Crystal record: MnNiSeTe (P3m1)

The starting structure is that of MnTe (P6_3/mmc), with 1/2 of the Te replaced by Se and 1/2 of the Mn replaced by Ni in one ordered arrangement.

We optimised the atoms and lattice with plane-wave PBE, keeping the symmetry. For comparison we relaxed it with the machine-learned potential PET-OMat-S.

Computing times, on virtual CPUs of a shared Intel Xeon (Granite Rapids) server
Method | k-points | One run
PBE | 11×11×6 | 1.9 min on 2 CPUs
PET-OMat-S | n/a | under 1 s on 1 CPU
One run is the wall time to compute the 4-atom cell from scratch, at fixed geometry with those k-points, plus any analysis of its bands, orbitals and charges, which differs between methods.

The formation energy's elemental references include antiferromagnetic fcc Mn. Bulk MnNiSeTe was computed with parallel spins. At its relaxed geometry under PBE, one antiparallel start ends about 60 meV per magnetic atom higher, and no other order was tried.

The crystal is trigonal (P3m1). Its primitive cell in fractional coordinates:
a, b, c = 3.895, 3.895, 5.738 Å; α, β, γ = 90°, 90°, 120°
Mn 0 0 0.483
Ni 0 0 0.0091
Se 0.3333 0.6667 0.2386
Te 0.6667 0.3333 0.7693

At 0 K, PBE finds no imaginary vibration at the zone centre.

Formation energy (eV/atom): PET-OMat-S gives −0.224
Volume per atom (Å³): PET-OMat-S gives 18.79
Bulk modulus (GPa): PET-OMat-S gives 77